Relaxed structures from a DFT study of F on O's site in Si2ON2 (Cmc21)

They can include metastable forms and reference structures, such as a clean host or a free molecule. Learned potentials proposed many of the starting structures, and made any amorphous part.

A periodic cell (FN32O15Si32, charge -2, net moment 1 μB), relaxed in DD-RSH-CAM:
80
Lattice="8.8846 -5.5009 0 -8.8846 -5.5009 0 0 -5.5009 -9.712" pbc="T T T"
Si -1.084 -15.51 -9.699
Si -2.841 -12.967 -9.69
Si 2.833 -13.012 -9.697
Si -7.65 -10.279 -9.672
Si -1.583 -10.167 -9.701
Si 1.594 -10.213 -9.702
Si -2.838 -7.361 -9.69
Si 2.866 -7.443 -9.69
O -4.435 -12.717 -9.479
O 4.426 -12.738 -9.498
O 0.01 -9.95 -9.53
N 2.336 -14.486 -8.959
N 6.978 -11.634 -8.965
N -2.39 -14.429 -8.937
N -6.931 -11.731 -8.917
N 1.989 -11.705 -8.936
N -2.009 -11.65 -8.935
N 2.469 -8.957 -8.934
N -2.433 -8.893 -8.941
Si -1.6 -11.808 -7.281
Si 1.574 -11.844 -7.281
Si -6.074 -9.113 -7.326
Si 2.889 -9.089 -7.277
Si 6.062 -9.079 -7.315
Si -2.884 -9.041 -7.296
Si -1.548 -6.285 -7.32
Si 1.555 -6.345 -7.272
O -4.472 -9.308 -7.152
O -0.013 -12.03 -7.078
O 4.47 -9.324 -7.093
O -0.002 -6.651 -6.971
N -2.45 -13.079 -6.503
N 2.418 -13.126 -6.511
N -6.868 -10.377 -6.481
N 2.023 -10.364 -6.508
N -2.023 -10.317 -6.509
N 6.894 -10.33 -6.487
N -2.47 -7.555 -6.527
N 2.458 -7.611 -6.501
Si -1.588 -10.179 -4.851
Si 1.589 -10.214 -4.85
Si -6.028 -7.467 -4.859
Si -2.86 -7.429 -4.864
Si 2.864 -7.467 -4.844
Si 6.029 -7.43 -4.846
Si -1.58 -4.683 -4.844
Si 1.589 -4.714 -4.84
O 0.005 -9.957 -4.696
O -4.449 -7.205 -4.679
O 4.443 -7.203 -4.652
O 0.008 -4.448 -4.641
N -2.006 -11.658 -4.075
N 1.999 -11.703 -4.086
N -6.414 -8.954 -4.07
N 2.453 -8.951 -4.074
N -2.435 -8.905 -4.081
N 6.444 -8.912 -4.067
N -2.012 -6.161 -4.074
N 1.994 -6.203 -4.07
Si -2.804 -9.084 -2.394
Si 2.832 -9.117 -2.394
Si -7.309 -6.338 -2.413
Si -1.603 -6.304 -2.413
Si 1.577 -6.34 -2.412
Si 7.328 -6.285 -2.4
Si 2.902 -3.59 -2.409
Si -2.875 -3.537 -2.405
O 0.006 -12.196 -2.332
O -0.013 -6.504 -2.266
O -4.404 -9.359 -2.233
O 4.432 -9.32 -2.231
N -1.862 -10.292 -1.655
N 2.443 -7.603 -1.656
N -2.513 -7.541 -1.668
N 6.408 -7.543 -1.653
N 1.951 -10.362 -1.649
N -6.407 -7.603 -1.649
N 2.019 -4.855 -1.646
N -1.997 -4.806 -1.647
F -0.305 -8.552 -0.524

A periodic cell (FN32O15Si32, charge -3), relaxed in DD-RSH-CAM:
80
Lattice="8.8846 -5.5009 0 -8.8846 -5.5009 0 0 -5.5009 -9.712" pbc="T T T"
Si -2.82 -12.982 -9.705
Si 2.838 -13.005 -9.697
Si -7.542 -10.31 -9.664
Si 1.597 -10.206 -9.709
Si 2.875 -7.43 -9.676
Si -2.819 -7.324 -9.678
O -4.408 -12.763 -9.495
O 4.427 -12.737 -9.508
O 0.009 -9.951 -9.549
N 2.332 -14.478 -8.95
N -2.003 -11.655 -8.954
N 6.998 -11.601 -8.981
N -2.432 -8.886 -8.963
N -2.357 -14.445 -8.936
N -6.886 -11.72 -8.919
N 1.986 -11.703 -8.943
N 2.471 -8.959 -8.946
Si -1.602 -11.813 -7.296
Si 1.58 -11.843 -7.286
Si -6.075 -9.142 -7.309
Si 2.875 -9.056 -7.28
Si 6.072 -9.118 -7.312
Si -2.866 -9.009 -7.308
Si -1.164 -6.304 -7.273
Si 1.172 -6.364 -7.222
O -0.012 -12.047 -7.098
O -4.461 -9.304 -7.145
O 4.466 -9.322 -7.1
N -2.389 -7.548 -6.573
N -2.458 -13.084 -6.529
N 2.427 -13.121 -6.525
N -6.961 -10.355 -6.511
N 2.025 -10.365 -6.516
N -2.021 -10.321 -6.533
N 6.994 -10.308 -6.522
N 2.371 -7.608 -6.534
O -0.011 -6.581 -5.983
Si -1.592 -10.192 -4.877
Si 1.591 -10.221 -4.862
Si -5.994 -7.479 -4.878
Si 2.804 -7.452 -4.894
Si 5.991 -7.452 -4.877
Si -2.805 -7.413 -4.924
Si -1.537 -4.687 -4.865
Si 1.545 -4.716 -4.859
O 0.002 -10.024 -4.697
O -4.412 -7.22 -4.736
O 4.403 -7.224 -4.71
O 0.008 -4.323 -4.516
N -2.037 -11.673 -4.101
N 2.034 -11.706 -4.09
N -6.395 -8.958 -4.092
N -2.411 -8.901 -4.108
N 2.414 -8.941 -4.076
N 6.409 -8.926 -4.092
N 2.025 -6.173 -4.057
N -2.042 -6.135 -4.07
Si -2.797 -9.07 -2.433
Si 2.803 -9.104 -2.404
Si -7.299 -6.361 -2.43
Si -1.607 -6.292 -2.433
Si 1.577 -6.323 -2.423
Si 7.309 -6.316 -2.436
Si 2.914 -3.59 -2.433
Si -2.901 -3.542 -2.429
O 0.003 -12.182 -2.317
O -4.387 -9.37 -2.26
O -0.015 -6.494 -2.263
O 4.401 -9.336 -2.24
N 1.913 -10.366 -1.657
N -1.865 -10.307 -1.702
N -6.388 -7.604 -1.658
N 2.426 -7.6 -1.652
N -2.501 -7.546 -1.685
N 6.39 -7.549 -1.668
N -2.014 -4.8 -1.658
N 2.029 -4.844 -1.65
F -0.36 -8.598 -0.556
Si -1.175 -10.05 -0.049
Si -1.588 -4.66 -0.004

A periodic cell (FN32O15Si32, charge -4, net moment 1 μB), relaxed in DD-RSH-CAM:
80
Lattice="8.8846 -5.5009 0 -8.8846 -5.5009 0 0 -5.5009 -9.712" pbc="T T T"
Si -2.862 -12.998 -9.708
Si 2.854 -13.03 -9.699
Si -7.603 -10.305 -9.678
Si 1.6 -10.229 -9.704
Si 2.827 -7.454 -9.692
O -4.458 -12.741 -9.497
O 4.452 -12.747 -9.521
O 0.008 -10.004 -9.534
N -2.418 -14.472 -8.954
N 2.353 -14.505 -8.959
N -2.034 -11.67 -8.955
N 7.035 -11.635 -9.042
N -2.402 -8.891 -8.961
N 2.011 -11.721 -8.939
N 2.44 -8.964 -8.93
N 1.893 -6.259 -8.941
Si -1.211 -6.244 -7.406
Si 1.585 -11.858 -7.286
Si -1.607 -11.827 -7.302
Si -6.055 -9.145 -7.31
Si 6.047 -9.121 -7.311
Si -2.82 -8.995 -7.299
Si 2.823 -9.035 -7.258
Si 1.172 -6.289 -7.287
O -4.424 -9.248 -7.161
O -0.012 -12.045 -7.126
O 4.423 -9.261 -7.09
N 6.96 -10.332 -6.553
N -2.449 -13.097 -6.542
N 2.426 -13.133 -6.533
N -6.908 -10.37 -6.527
N 2.013 -10.374 -6.513
N -2.009 -10.329 -6.536
N 2.258 -7.6 -6.492
N -2.291 -7.542 -6.548
O 0.047 -5.902 -5.463
Si -1.598 -10.212 -4.872
Si 1.597 -10.243 -4.852
Si -6.001 -7.54 -4.875
Si 6.009 -7.517 -4.879
Si -2.8 -7.405 -4.912
Si 2.804 -7.444 -4.87
Si -1.298 -4.813 -4.934
Si 1.343 -4.828 -4.908
O -4.412 -7.231 -4.782
O 4.412 -7.249 -4.761
O 0.003 -10.033 -4.693
O 0.02 -3.964 -4.365
N -2.043 -11.695 -4.113
N 2.042 -11.732 -4.099
N -6.376 -9.018 -4.123
N 2.425 -8.959 -4.076
N 6.41 -8.992 -4.138
N -2.42 -8.914 -4.114
N 2.089 -6.171 -4.005
N -2.064 -6.142 -4.043
Si 7.315 -6.319 -2.452
Si -2.872 -3.573 -2.492
Si 2.897 -3.623 -2.477
Si -2.813 -9.081 -2.437
Si 2.827 -9.125 -2.406
Si -7.294 -6.375 -2.441
Si -1.611 -6.304 -2.431
Si 1.592 -6.338 -2.412
O 0.007 -12.171 -2.337
O -0.011 -6.507 -2.265
O -4.398 -9.378 -2.246
O 4.423 -9.337 -2.24
N 1.947 -10.388 -1.664
N -1.862 -10.304 -1.719
N -6.411 -7.636 -1.667
N -2.519 -7.555 -1.682
N 6.409 -7.574 -1.697
N -2.01 -4.815 -1.653
N 2.432 -7.625 -1.643
N 2.033 -4.863 -1.633
F -0.378 -8.54 -0.495
Si -1.137 -10.034 -0.057
Si -1.591 -4.686 -0.008
Si -2.802 -1.865 -0.011

A periodic cell (FN32O15Si32, charge -5), relaxed in DD-RSH-CAM:
80
Lattice="8.8846 -5.5009 0 -8.8846 -5.5009 0 0 -5.5009 -9.712" pbc="T T T"
Si -1.077 -15.545 -9.688
Si 2.848 -13.053 -9.706
Si -2.866 -13.01 -9.695
Si -7.641 -10.322 -9.704
Si -1.595 -10.189 -9.71
Si 1.603 -10.24 -9.708
Si 2.821 -7.46 -9.705
O 4.447 -12.764 -9.532
O -4.466 -12.735 -9.507
O 0.01 -10.022 -9.535
N 7.027 -11.635 -9.058
N 2.342 -14.521 -8.97
N -2.403 -8.895 -8.955
N 1.89 -6.264 -8.97
N -2.453 -14.476 -8.938
N -2.046 -11.669 -8.945
N 2.011 -11.734 -8.946
N 2.443 -8.973 -8.938
Si -1.136 -6.134 -7.46
Si 1.582 -11.87 -7.292
Si -1.615 -11.823 -7.294
Si -6.065 -9.168 -7.321
Si 6.034 -9.118 -7.297
Si -2.824 -8.977 -7.286
Si 2.818 -9.033 -7.259
Si 1.145 -6.276 -7.341
O -4.431 -9.264 -7.181
O -0.017 -12.045 -7.128
O 4.413 -9.265 -7.082
N -2.459 -13.086 -6.53
N 2.422 -13.148 -6.544
N -6.891 -10.395 -6.521
N 2.009 -10.382 -6.525
N -2.012 -10.325 -6.528
N 6.909 -10.331 -6.519
N 2.286 -7.603 -6.497
N -2.318 -7.538 -6.54
O 0.02 -5.878 -5.46
Si -1.596 -10.199 -4.866
Si 1.602 -10.247 -4.863
Si -6.006 -7.554 -4.886
Si 6.017 -7.503 -4.864
Si -2.806 -7.402 -4.919
Si 2.815 -7.447 -4.885
Si -1.308 -4.81 -4.929
Si 1.329 -4.839 -4.92
O -4.424 -7.234 -4.765
O 0.008 -10.021 -4.697
O 4.42 -7.233 -4.735
O 0.019 -3.958 -4.358
N -2.034 -11.682 -4.101
N 2.031 -11.746 -4.123
N -6.374 -9.031 -4.129
N 2.445 -8.968 -4.094
N 6.42 -8.976 -4.125
N -2.418 -8.907 -4.103
N 2.074 -6.186 -4.014
N -2.078 -6.138 -4.032
Si -7.282 -6.375 -2.457
Si -2.852 -3.559 -2.483
Si 2.899 -3.633 -2.484
O 0.018 -12.167 -2.358
Si -2.803 -9.083 -2.424
Si 2.847 -9.134 -2.424
Si 1.588 -6.352 -2.42
Si -1.619 -6.306 -2.426
Si 7.329 -6.291 -2.433
O -0.016 -6.516 -2.266
O -4.396 -9.38 -2.247
O 4.445 -9.312 -2.242
N 2.004 -10.406 -1.698
N -1.845 -10.283 -1.705
N -6.415 -7.65 -1.681
N -2.522 -7.553 -1.67
N 2.429 -7.638 -1.654
N 6.426 -7.564 -1.692
N 2.033 -4.876 -1.639
N -2.003 -4.812 -1.646
F -0.39 -8.488 -0.38
Si -2.798 -1.869 -0.005

A periodic cell (FN32O15Si32, atomic moments summing to 0.5 μB), relaxed in r2SCAN:
80
Lattice="8.8846 -5.5009 0 -8.8846 -5.5009 0 0 -5.5009 -9.712" pbc="T T T"
Si -2.876 -7.513 -9.706
F 0.08 -15.365 -9.466
O -4.436 -12.53 -9.524
O 0.044 -9.851 -9.476
O 4.436 -12.753 -9.442
N -6.929 -11.685 -8.964
N -1.903 -11.693 -8.961
N 1.98 -11.678 -8.964
N 6.843 -11.709 -8.959
N 2.541 -8.925 -8.962
N -2.535 -14.382 -8.921
N 2.481 -14.437 -8.947
N -2.453 -8.979 -8.949
Si -1.541 -11.819 -7.284
Si 1.6 -11.822 -7.292
Si -5.998 -9.075 -7.284
Si -2.846 -9.08 -7.279
Si 2.884 -9.063 -7.281
Si -1.586 -6.298 -7.318
Si 1.569 -6.319 -7.295
Si 6.022 -9.034 -7.249
O -4.424 -9.409 -7.051
O -0.01 -6.628 -7.092
O 0.029 -12.15 -7.046
O 4.451 -9.369 -6.984
N 2.522 -13.062 -6.537
N -2.47 -13.039 -6.512
N -6.932 -10.314 -6.537
N -1.915 -10.313 -6.528
N 1.96 -10.311 -6.538
N 6.939 -10.302 -6.537
N -2.485 -7.557 -6.546
N 2.489 -7.557 -6.533
Si -1.548 -10.168 -4.858
Si 1.591 -10.163 -4.865
Si -6.005 -7.409 -4.864
Si -2.856 -7.399 -4.883
Si 2.882 -7.41 -4.865
Si -1.566 -4.66 -4.868
Si 1.576 -4.665 -4.867
Si 6.034 -7.398 -4.843
O 0.022 -9.836 -4.612
O -4.431 -7.09 -4.618
O 4.454 -7.083 -4.618
O 0.005 -4.341 -4.623
N -1.928 -11.666 -4.09
N 1.953 -11.671 -4.105
N -6.402 -8.914 -4.119
N -2.468 -8.906 -4.139
N 2.516 -8.922 -4.11
N 6.399 -8.92 -4.107
N -1.935 -6.167 -4.113
N 1.957 -6.171 -4.109
Si -2.871 -9.033 -2.49
Si 2.852 -3.552 -2.45
Si 2.89 -9.074 -2.441
Si -7.325 -6.313 -2.436
Si -1.556 -6.321 -2.443
Si 1.59 -6.322 -2.437
Si 7.295 -6.293 -2.401
Si -2.85 -3.58 -2.437
O -4.451 -9.313 -2.259
O -0.013 -12.103 -2.18
O 4.46 -9.411 -2.193
O 0.017 -6.644 -2.196
N -2.04 -10.297 -1.688
N 1.959 -10.309 -1.678
N -6.42 -7.562 -1.677
N 2.507 -7.569 -1.681
N 6.397 -7.58 -1.667
N -2.491 -7.549 -1.691
N -1.916 -4.813 -1.679
N 1.973 -4.816 -1.682
Si 6.192 -4.849 -0.081
Si -2.86 -7.391 -0.015
Si 2.861 -7.444 -0.006
Si -7.26 -4.684 -0.008
Si -1.523 -4.69 -0.009
Si 1.619 -4.667 -0.008
Si 2.884 -1.912 -0.017
